Computed properties of In2Te4O11 (P1)

This crystal was derived from Ga2Te4O11 (P1) by replacing Ga by In.

Structure relaxed by LDA in the program VASP. Also run on that structure: the hybrid HSE06 (VASP) and SCAN (VASP). Relaxed separately: the machine-learned potential SevenNet-0.

Computing times, on virtual CPUs of a shared server
Method | k-points | One run
LDA (VASP) | 5×4×3 | 5.7 min on 2 CPUs
SCAN (VASP) | 5×4×3 | 16 min on 2 CPUs
HSE06 (VASP) | 3×2×2 | 6.3 min on 8 CPUs
SevenNet-0 | n/a | under 1 s on 1 CPU
One run is the wall time to compute the 17-atom cell from scratch, at fixed geometry with those k-points, plus any analysis of its bands, orbitals and charges, which differs between methods.

Spin-orbit coupling is left out of the properties listed below, though the crystal holds Te.

Property | Method and value
Band gap (eV) | LDA gives 2.61, HSE06 gives 3.91, SCAN gives 2.97
Formation energy (eV/atom) | LDA gives −1.535, SevenNet-0 gives −1.253
Volume per atom (Å³) | LDA gives 14.11, SevenNet-0 gives 16.01
Bulk modulus (GPa) | SevenNet-0 gives 28
Harmonic-mean electron mass (m_e) | LDA gives 0.669, SCAN gives 0.687
Harmonic-mean hole mass (m_e) | LDA gives 1.91, SCAN gives 1.91

In LDA the gap is indirect; the valence edge is mainly O p.

At 0 K, SevenNet-0 finds no imaginary vibration in a supercell of 68 atoms.

The crystal is triclinic (P1). Its primitive cell in extended XYZ format, in Å:
17
Lattice="0.083 5.2385 0.0412 2.0949 2.2825 5.9033 7.8131 0.1187 0.0903" pbc="T T T"
O 7.718 3.274 1.192
O 7.329 6.287 2.765
O 8.535 3.143 5.941
O 5.981 3.883 3.606
O 1.829 0.359 0.778
O 3.98 0.984 2.059
O 3.734 3.636 1.652
O 7.392 5.515 5.44
O 4.37 5.804 5.281
O 2.045 5.784 3.771
O 2.958 2.895 3.953
In 4.031 4.641 3.578
In 2.409 6.935 5.642
Te 7.715 4.676 3.743
Te 6.158 2.188 1.386
Te 3.552 4.746 0.127
Te 2.31 1.927 2.324

In has 6 O at 2.07 to 2.30 Å.